Relaxed structures: TiS

In TiS, every Ti atom was replaced by Zr or Hf. Each began in the structure of TiS, and the atoms and the lattice relaxed within its symmetry.

TiS (P-6m2), relaxed in optB88-vdW (CP2K):
{"group": "P-6m2", "cell": {"a": 3.281, "c": 3.229}, "sites": [["S", "1b", 0, 0, 0.5], ["Ti", "1e", "2/3", "1/3", 0]]}

ZrS (P-6m2), relaxed in PBEsol (VASP):
{"group": "P-6m2", "cell": {"a": 3.414, "c": 3.428}, "sites": [["S", "1b", 0, 0, 0.5], ["Zr", "1e", "2/3", "1/3", 0]]}

ZrS (P-6m2), relaxed in LDA (GPAW):
{"group": "P-6m2", "cell": {"a": 3.389, "c": 3.395}, "sites": [["S", "1b", 0, 0, 0.5], ["Zr", "1e", "2/3", "1/3", 0]]}

ZrS (P-6m2), relaxed in optB88-vdW (CP2K):
{"group": "P-6m2", "cell": {"a": 3.465, "c": 3.488}, "sites": [["S", "1b", 0, 0, 0.5], ["Zr", "1e", "2/3", "1/3", 0]]}

HfS (P-6m2), relaxed in PBEsol (VASP):
{"group": "P-6m2", "cell": {"a": 3.354, "c": 3.406}, "sites": [["Hf", "1e", "2/3", "1/3", 0], ["S", "1b", 0, 0, 0.5]]}

HfS (P-6m2), relaxed in LDA (GPAW):
{"group": "P-6m2", "cell": {"a": 3.337, "c": 3.381}, "sites": [["Hf", "1e", "2/3", "1/3", 0], ["S", "1b", 0, 0, 0.5]]}

HfS (P-6m2), relaxed in optB88-vdW (CP2K):
{"group": "P-6m2", "cell": {"a": 3.398, "c": 3.456}, "sites": [["Hf", "1e", "2/3", "1/3", 0], ["S", "1b", 0, 0, 0.5]]}

ZrS (P-6m2), held on the lattice of TiS, relaxed in PBEsol (VASP):
{"group": "P-6m2", "cell": {"a": 3.222, "c": 3.186}, "sites": [["S", "1b", 0, 0, 0.5], ["Zr", "1e", "2/3", "1/3", 0]]}

ZrS (P-6m2), held on the lattice of TiS, relaxed in LDA (GPAW):
{"group": "P-6m2", "cell": {"a": 3.196, "c": 3.161}, "sites": [["S", "1b", 0, 0, 0.5], ["Zr", "1e", "2/3", "1/3", 0]]}

ZrS (P-6m2), held on the lattice of TiS, relaxed in optB88-vdW (CP2K):
{"group": "P-6m2", "cell": {"a": 3.282, "c": 3.229}, "sites": [["S", "1b", 0, 0, 0.5], ["Zr", "1e", "2/3", "1/3", 0]]}
